Relaxed structures: Y2RuNiZn

In Y2RuNiZn, every Ni atom was replaced by Fe, Co, Pd or Pt. Each began in the structure of Y2RuNiZn, and the atoms and the lattice relaxed within its symmetry.

Y2RuNiZn (Imm2), relaxed in HSEsol:
{"group": "Imm2", "cell": {"a": 4.04, "b": 8.139, "c": 5.641}, "sites": [["Ni", "2a", 0, 0, 0.742], ["Ru", "2a", 0, 0, 0.2851], ["Y", "4d", 0, 0.2951, 0.9972], ["Zn", "2b", 0, 0.5, 0.504]]}

Y2RuFeZn (Imm2), spin-polarized, relaxed in PBEsol:
{"group": "Imm2", "cell": {"a": 4.198, "b": 8.356, "c": 5.335}, "sites": [["Fe", "2a", 0, 0, 0.7367], ["Ru", "2a", 0, 0, 0.2947], ["Y", "4d", 0, 0.2964, 0.9975], ["Zn", "2b", 0, 0.5, 0.4991]]}

Y2RuFeZn (Imm2), spin-polarized, relaxed in r2SCAN+rVV10:
{"group": "Imm2", "cell": {"a": 4.228, "b": 8.468, "c": 5.449}, "sites": [["Fe", "2a", 0, 0, 0.7388], ["Ru", "2a", 0, 0, 0.2896], ["Y", "4d", 0, 0.2977, 0.9951], ["Zn", "2b", 0, 0.5, 0.507]]}

Y2RuFeZn (Imm2), spin-polarized, relaxed in HSEsol:
{"group": "Imm2", "cell": {"a": 4.233, "b": 8.425, "c": 5.492}, "sites": [["Fe", "2a", 0, 0, 0.7388], ["Ru", "2a", 0, 0, 0.2897], ["Y", "4d", 0, 0.2982, 0.9908], ["Zn", "2b", 0, 0.5, 0.5153]]}

Y2RuCoZn (Imm2), relaxed in PBEsol:
{"group": "Imm2", "cell": {"a": 4.132, "b": 8.144, "c": 5.464}, "sites": [["Co", "2a", 0, 0, 0.7327], ["Ru", "2a", 0, 0, 0.2983], ["Y", "4d", 0, 0.2916, 0.9992], ["Zn", "2b", 0, 0.5, 0.496]]}

Y2RuCoZn (Imm2), relaxed in r2SCAN+rVV10:
{"group": "Imm2", "cell": {"a": 4.17, "b": 8.194, "c": 5.478}, "sites": [["Co", "2a", 0, 0, 0.7312], ["Ru", "2a", 0, 0, 0.3016], ["Y", "4d", 0, 0.2909, 0.9983], ["Zn", "2b", 0, 0.5, 0.496]]}

Y2RuCoZn (Imm2), relaxed in HSEsol:
{"group": "Imm2", "cell": {"a": 4.225, "b": 8.06, "c": 5.416}, "sites": [["Co", "2a", 0, 0, 0.7288], ["Ru", "2a", 0, 0, 0.3032], ["Y", "4d", 0, 0.2894, 0.9968], ["Zn", "2b", 0, 0.5, 0.5]]}

Y2RuPdZn (Imm2), relaxed in PBEsol:
{"group": "Imm2", "cell": {"a": 4.116, "b": 8.226, "c": 5.798}, "sites": [["Pd", "2a", 0, 0, 0.7407], ["Ru", "2a", 0, 0, 0.2717], ["Y", "4d", 0, 0.2963, 0.998], ["Zn", "2b", 0, 0.5, 0.5172]]}

Y2RuPdZn (Imm2), relaxed in r2SCAN+rVV10:
{"group": "Imm2", "cell": {"a": 4.114, "b": 8.265, "c": 5.863}, "sites": [["Pd", "2a", 0, 0, 0.7414], ["Ru", "2a", 0, 0, 0.2705], ["Y", "4d", 0, 0.2966, 0.9977], ["Zn", "2b", 0, 0.5, 0.5183]]}

Y2RuPdZn (Imm2), relaxed in HSEsol:
{"group": "Imm2", "cell": {"a": 4.074, "b": 8.221, "c": 5.87}, "sites": [["Pd", "2a", 0, 0, 0.7423], ["Ru", "2a", 0, 0, 0.271], ["Y", "4d", 0, 0.297, 0.9964], ["Zn", "2b", 0, 0.5, 0.5193]]}

Y2RuPtZn (Imm2), relaxed in PBEsol:
{"group": "Imm2", "cell": {"a": 4.116, "b": 8.24, "c": 5.79}, "sites": [["Pt", "2a", 0, 0, 0.7367], ["Ru", "2a", 0, 0, 0.2717], ["Y", "4d", 0, 0.2961, 0.0006], ["Zn", "2b", 0, 0.5, 0.5159]]}

Y2RuPtZn (Imm2), relaxed in r2SCAN+rVV10:
{"group": "Imm2", "cell": {"a": 4.113, "b": 8.277, "c": 5.849}, "sites": [["Pt", "2a", 0, 0, 0.7371], ["Ru", "2a", 0, 0, 0.2707], ["Y", "4d", 0, 0.2965, 0.0006], ["Zn", "2b", 0, 0.5, 0.5165]]}

Y2RuPtZn (Imm2), relaxed in HSE06:
{"group": "Imm2", "cell": {"a": 4.111, "b": 8.301, "c": 5.912}, "sites": [["Pt", "2a", 0, 0, 0.7375], ["Ru", "2a", 0, 0, 0.2712], ["Y", "4d", 0, 0.2969, 0.9995], ["Zn", "2b", 0, 0.5, 0.5177]]}

Y2RuPtZn (Imm2), relaxed in HSEsol:
{"group": "Imm2", "cell": {"a": 4.077, "b": 8.226, "c": 5.85}, "sites": [["Pt", "2a", 0, 0, 0.7383], ["Ru", "2a", 0, 0, 0.2705], ["Y", "4d", 0, 0.297, 0.9998], ["Zn", "2b", 0, 0.5, 0.5171]]}

Y2RuPdZn (Imm2), held on the lattice of Y2RuNiZn, relaxed in r2SCAN:
{"group": "Imm2", "cell": {"a": 4.113, "b": 8.261, "c": 5.614}, "sites": [["Pd", "2a", 0, 0, 0.7435], ["Ru", "2a", 0, 0, 0.269], ["Y", "4d", 0, 0.2979, 0.9987], ["Zn", "2b", 0, 0.5, 0.5155]]}

Y2RuPdZn (Imm2), held on the lattice of Y2RuNiZn, relaxed in PBEsol:
{"group": "Imm2", "cell": {"a": 4.088, "b": 8.179, "c": 5.547}, "sites": [["Pd", "2a", 0, 0, 0.7429], ["Ru", "2a", 0, 0, 0.2698], ["Y", "4d", 0, 0.2975, 0.9994], ["Zn", "2b", 0, 0.5, 0.514]]}

Y2RuPdZn (Imm2), held on the lattice of Y2RuNiZn, relaxed in r2SCAN+rVV10:
{"group": "Imm2", "cell": {"a": 4.1, "b": 8.225, "c": 5.589}, "sites": [["Pd", "2a", 0, 0, 0.7435], ["Ru", "2a", 0, 0, 0.2688], ["Y", "4d", 0, 0.2978, 0.9991], ["Zn", "2b", 0, 0.5, 0.5149]]}

Y2RuPdZn (Imm2), held on the lattice of Y2RuNiZn, relaxed in HSEsol:
{"group": "Imm2", "cell": {"a": 4.04, "b": 8.139, "c": 5.64}, "sites": [["Pd", "2a", 0, 0, 0.7437], ["Ru", "2a", 0, 0, 0.2702], ["Y", "4d", 0, 0.2975, 0.9977], ["Zn", "2b", 0, 0.5, 0.5162]]}
